Monoclinic MgLaRu from first principles

The starting structure is a calculated one from the Alexandria database (agm003611354).

Our DFT code relaxed the cell in r2SCAN, with our DFT code's soft PAW datasets, plane waves to 500 eV, Gaussian smearing of 0.1 eV. A copy was also relaxed with the hybrid HSE06 (our DFT code).

Computing times, on virtual CPUs of a shared AMD EPYC server
Method | k-points | One run
r2SCAN (our DFT code) | 9×9×6 | 91 s on 1 CPU
r2SCAN+rVV10 (our DFT code) | 9×9×6 | 48 s on 1 CPU
HSE06 (our DFT code) | 7×7×5 | 58 s on 4 CPUs
One run is the wall time to compute the 6-atom cell from scratch, at fixed geometry with those k-points, plus any analysis of its bands, orbitals and charges, which differs between methods.

The plasma energy is the unscreened one, from the bands' slopes on the Fermi surface, which was sampled on a fine grid of its own, and not on the k-mesh. It is not the plasmon's energy, which is shifted by transitions between bands. Among metals that have been measured, Drude fits to optical data mostly come within 10% of such values for simple and noble metals. They are up to about 40% lower for transition metals and their compounds, and lower still for strongly correlated ones. The mean over directions is a root mean square. The resistivity is only the part that phonons cause in a perfect, ordered crystal, by the Boltzmann equation with harmonic phonons and no thermal expansion. In tests, half of 74 compounds measured 1.1 to 2 times r2SCAN's value, or 1.2 to 2.1 times PBEsol's, in part from their defects. A quarter measured more, carbides often several times as much, and a few about a third less than was computed. The mean over directions is the inverse of the mean conductivity, and is near a polycrystal's value. HSE06 tends to make a metal's bands too wide and its moments too large, so a GGA is often nearer to measurement.

Formation energy (eV/atom): r2SCAN gives −0.201, HSE06 gives −0.232
Volume per atom (Å³): r2SCAN gives 23.17, HSE06 gives 23.02
Resistivity from phonons at 300 K (mean over directions), in μΩ cm: r2SCAN gives 47.7
Drude plasma energy (mean over directions), in eV: r2SCAN gives 3.08

It has no band gap in r2SCAN. It has none in HSE06 either. VdW-DF2 in the program VASP disagrees on the volume per atom, giving 25.29 Å³. Local-orbital PBEsol in the program CP2K disagrees on the formation energy, giving −0.065 eV/atom.

At 0 K, r2SCAN finds no imaginary vibration in a supercell of 108 atoms.

The crystal is monoclinic, C2/m (No. 12), with a = 10.146 Å, b = 4.625 Å, c = 7.229 Å, β = 125.0°. Its sites are Mg 4i (0.6977, 0, 0.075); Ru 4i (0.3504, 0, 0.351); La 4i (0.0909, 0, 0.325).